Relaxed structures: CaSc2MoO6

One point defect at a time was put into CaSc2MoO6: Ca-on-Sc antisite (site 1 of 2); Sc-on-Mo antisite. The perfect cell has 40 atoms. Its lattice was held, and the atoms relaxed.

CaSc2MoO6 (R3), spin-polarized, relaxed in r2SCAN:
{"group": "R3", "cell": {"a": 5.415, "c": 14.42}, "sites": [["Ca", "3a", 0, 0, 0.9956], ["Mo", "3a", 0, 0, 0.5155], ["O", "9b", 0.0035, 0.321, 0.1175], ["O", "9b", 0.0728, 0.7072, 0.2766], ["Sc", "3a", 0, 0, 0.2117], ["Sc", "3a", 0, 0, 0.7201]]}

CaSc2MoO6 (R3), spin-polarized, relaxed in PBEsol:
{"group": "R3", "cell": {"a": 5.379, "c": 14.385}, "sites": [["Ca", "3a", 0, 0, 0.0004], ["Mo", "3a", 0, 0, 0.4808], ["O", "9b", 0.0166, 0.3442, 0.5461], ["O", "9b", 0.033, 0.6271, 0.053], ["Sc", "3a", 0, 0, 0.2764], ["Sc", "3a", 0, 0, 0.7852]]}

CaSc2MoO6 (R3), spin-polarized, relaxed in r2SCAN+rVV10:
{"group": "R3", "cell": {"a": 5.405, "c": 14.355}, "sites": [["Ca", "3a", 0, 0, 0.9954], ["Mo", "3a", 0, 0, 0.5152], ["O", "9b", 0.0035, 0.3205, 0.1174], ["O", "9b", 0.0727, 0.7072, 0.2769], ["Sc", "3a", 0, 0, 0.2118], ["Sc", "3a", 0, 0, 0.7201]]}

A neutral Ca-on-Sc antisite (site 1 of 2) in CaSc2MoO6 (R3), 40-atom cell, spin-polarized, relaxed in r2SCAN:
{"group": "R3", "cell": {"a": 10.829, "c": 14.42}, "sites": [["Ca", "3a", 0, 0, 0.2675], ["Ca", "3a", 0, 0, 0.9958], ["Ca", "9b", 0.1662, 0.336, 0.3316], ["Mo", "3a", 0, 0, 0.4792], ["Mo", "9b", 0.0021, 0.4963, 0.4804], ["O", "9b", 0.0038, 0.8077, 0.2094], ["O", "9b", 0.0051, 0.328, 0.2119], ["O", "9b", 0.035, 0.6854, 0.7154], ["O", "9b", 0.0397, 0.1846, 0.7177], ["O", "9b", 0.1461, 0.4666, 0.7172], ["O", "9b", 0.1504, 0.0148, 0.3925], ["O", "9b", 0.1593, 0.1538, 0.8773], ["O", "9b", 0.1638, 0.1579, 0.543], ["Sc", "3a", 0, 0, 0.7854], ["Sc", "9b", 0.0021, 0.5055, 0.7803], ["Sc", "9b", 0.1667, 0.8299, 0.6087]]}

A neutral Ca-on-Sc antisite (site 1 of 2) in CaSc2MoO6 (R3), 40-atom cell, spin-polarized, relaxed in PBEsol:
{"group": "R3", "cell": {"a": 10.758, "c": 14.385}, "sites": [["Ca", "3a", 0, 0, 0.0043], ["Ca", "3a", 0, 0, 0.73], ["Ca", "9b", 0.0037, 0.5009, 0.0018], ["Mo", "3a", 0, 0, 0.5201], ["Mo", "9b", 0.0004, 0.4974, 0.5211], ["O", "9b", 0, 0.8428, 0.1236], ["O", "9b", 0.0069, 0.837, 0.4552], ["O", "9b", 0.0098, 0.3395, 0.4546], ["O", "9b", 0.0125, 0.1506, 0.6091], ["O", "9b", 0.0144, 0.1999, 0.9476], ["O", "9b", 0.0171, 0.7025, 0.9515], ["O", "9b", 0.1397, 0.667, 0.4571], ["O", "9b", 0.1851, 0.04, 0.2825], ["Sc", "3a", 0, 0, 0.2155], ["Sc", "9b", 0.0021, 0.5036, 0.7261], ["Sc", "9b", 0.0026, 0.5041, 0.2186]]}

A neutral Ca-on-Sc antisite (site 1 of 2) in CaSc2MoO6 (R3), 40-atom cell, spin-polarized, relaxed in r2SCAN+rVV10:
{"group": "R3", "cell": {"a": 10.81, "c": 14.355}, "sites": [["Ca", "3a", 0, 0, 0.2671], ["Ca", "3a", 0, 0, 0.9958], ["Ca", "9b", 0.1663, 0.3359, 0.332], ["Mo", "3a", 0, 0, 0.4792], ["Mo", "9b", 0.0021, 0.4963, 0.4806], ["O", "9b", 0.0038, 0.8073, 0.21], ["O", "9b", 0.005, 0.3441, 0.8786], ["O", "9b", 0.0351, 0.6855, 0.7154], ["O", "9b", 0.0397, 0.1846, 0.7174], ["O", "9b", 0.1462, 0.4668, 0.7171], ["O", "9b", 0.1505, 0.0149, 0.3921], ["O", "9b", 0.1592, 0.1537, 0.8772], ["O", "9b", 0.1642, 0.158, 0.5431], ["Sc", "3a", 0, 0, 0.785], ["Sc", "9b", 0.002, 0.5054, 0.7803], ["Sc", "9b", 0.1666, 0.8301, 0.6085]]}

A neutral Sc-on-Mo antisite in CaSc2MoO6 (R3), 40-atom cell, spin-polarized, relaxed in r2SCAN:
{"group": "R3", "cell": {"a": 10.829, "c": 14.42}, "sites": [["Ca", "3a", 0, 0, 0.5043], ["Ca", "9b", 0.1642, 0.3357, 0.8317], ["Mo", "9b", 0.162, 0.3359, 0.314], ["O", "9b", 0.0048, 0.3334, 0.7087], ["O", "9b", 0.0049, 0.8451, 0.3809], ["O", "9b", 0.035, 0.6858, 0.2181], ["O", "9b", 0.0407, 0.185, 0.2209], ["O", "9b", 0.143, 0.4626, 0.2168], ["O", "9b", 0.1529, 0.0234, 0.8794], ["O", "9b", 0.1622, 0.6689, 0.3719], ["O", "9b", 0.1635, 0.6781, 0.7119], ["Sc", "3a", 0, 0, 0.2897], ["Sc", "3a", 0, 0, 0.7808], ["Sc", "3a", 0, 0, 0.9862], ["Sc", "9b", 0.1613, 0.825, 0.1079], ["Sc", "9b", 0.1656, 0.8274, 0.6125]]}

A neutral Sc-on-Mo antisite in CaSc2MoO6 (R3), 40-atom cell, spin-polarized, relaxed in PBEsol:
{"group": "R3", "cell": {"a": 10.758, "c": 14.385}, "sites": [["Ca", "3a", 0, 0, 0.497], ["Ca", "9b", 0.0007, 0.4971, 0.5018], ["Mo", "9b", 0.0021, 0.4957, 0.02], ["O", "9b", 0.0018, 0.8288, 0.2941], ["O", "9b", 0.0049, 0.3342, 0.9574], ["O", "9b", 0.0123, 0.8307, 0.9544], ["O", "9b", 0.0147, 0.2041, 0.4501], ["O", "9b", 0.0157, 0.6472, 0.1149], ["O", "9b", 0.0247, 0.1535, 0.1204], ["O", "9b", 0.161, 0.1549, 0.6194], ["O", "9b", 0.1845, 0.0389, 0.7798], ["Sc", "3a", 0, 0, 0.0141], ["Sc", "3a", 0, 0, 0.2198], ["Sc", "3a", 0, 0, 0.7112], ["Sc", "9b", 0.002, 0.5074, 0.2256], ["Sc", "9b", 0.004, 0.5048, 0.72]]}

A neutral Sc-on-Mo antisite in CaSc2MoO6 (R3), 40-atom cell, spin-polarized, relaxed in r2SCAN+rVV10:
{"group": "R3", "cell": {"a": 10.81, "c": 14.355}, "sites": [["Ca", "3a", 0, 0, 0.5046], ["Ca", "9b", 0.1641, 0.3355, 0.8319], ["Mo", "9b", 0.1621, 0.3359, 0.3142], ["O", "9b", 0.0051, 0.8454, 0.3811], ["O", "9b", 0.0052, 0.3336, 0.7087], ["O", "9b", 0.0349, 0.686, 0.2181], ["O", "9b", 0.0405, 0.1849, 0.2206], ["O", "9b", 0.1429, 0.4625, 0.2165], ["O", "9b", 0.153, 0.0236, 0.8792], ["O", "9b", 0.162, 0.6683, 0.372], ["O", "9b", 0.1636, 0.6783, 0.712], ["Sc", "3a", 0, 0, 0.2894], ["Sc", "3a", 0, 0, 0.7804], ["Sc", "3a", 0, 0, 0.9863], ["Sc", "9b", 0.1614, 0.8253, 0.1078], ["Sc", "9b", 0.1657, 0.8275, 0.6125]]}
